Crystal record: RbSbTe2 (R3m)

RbSbTe2 was modelled from NaSbTe2 (R3m) by replacing Na by Rb.

Method
Structure relaxed by r2SCAN in the program VASP. Also run on that structure: the hybrid HSE06 (VASP).

Computing times, on virtual CPUs of a shared AMD EPYC server
Method | k-points | One run
r2SCAN (VASP) | 8×8×8 | not given
MS2 (GPAW) | 8×8×8 | 25 min on 2 CPUs
OFR2 (VASP) | 8×8×8 | not given
Hartree-Fock (VASP) | 4×4×4 | not given
HSE06 (VASP) | 4×4×4 | not given
One run is the wall time to compute the 4-atom cell from scratch, at fixed geometry with those k-points, plus any analysis of its bands, orbitals and charges, which differs between methods.

Spin-orbit coupling is left out of the properties listed below, though the crystal holds Sb and Te. For the thermal conductivity, force constants were fitted to randomly displaced supercells, with k-meshes of their own, for the phonons' Boltzmann equation with three-phonon, four-phonon and isotope scattering. The crystal is perfect, ordered and at its 0 K volume, and conduction and scattering by electrons are left out. With r2SCAN or PBEsol, half of about 90 measured crystals came within a fifth and nine in ten within a factor of 2, not counting the softest and most anharmonic, for which no value is given. Heat that tunnels between modes is added, by Wigner's formula. Where no program gave Born charges under r2SCAN, PBEsol's were used, which in eleven tests changed a value by up to 4%. Where vibrations are sensitive to thermal motion, as here, PBEsol has typically come out a sixth too low.

Structure
The crystal is trigonal (R3m). Its primitive cell in JSON:
{"lattice_angstrom": [[2.2502, 3.8975, 0.0], [-2.2502, 3.8975, 0.0], [0.0, -2.5983, 8.6274]], "species": ["Rb", "Sb", "Te", "Te"], "fractional": [[0.9996, 0.9996, 0.9988], [0.8322, 0.8322, 0.4967], [0.433, 0.433, 0.299], [0.2317, 0.2317, 0.695]]}

Stability
At 0 K, r2SCAN finds no imaginary vibration at the zone centre.

Properties
Property | r2SCAN | HSE06
Band gap (eV) | 0.85 | 1.06
Formation energy (eV/atom) | −0.605 | n/a
Volume per atom (Å³) | 37.83 | n/a
Mean lattice thermal conductivity at 300 K (W/(m K)) | 0.895 | n/a

In r2SCAN the gap is indirect; the valence edge is mainly Te p and Sb s; the conduction edge is mainly Sb p and Te s. Hartree-Fock typically makes a semiconductor's gap 5.9 eV too wide. Hartree-Fock in the program VASP disagrees on the band gap, giving 5.61 eV. PBEsol+D3 in the program GPAW disagrees on the band gap, giving 0.58 eV.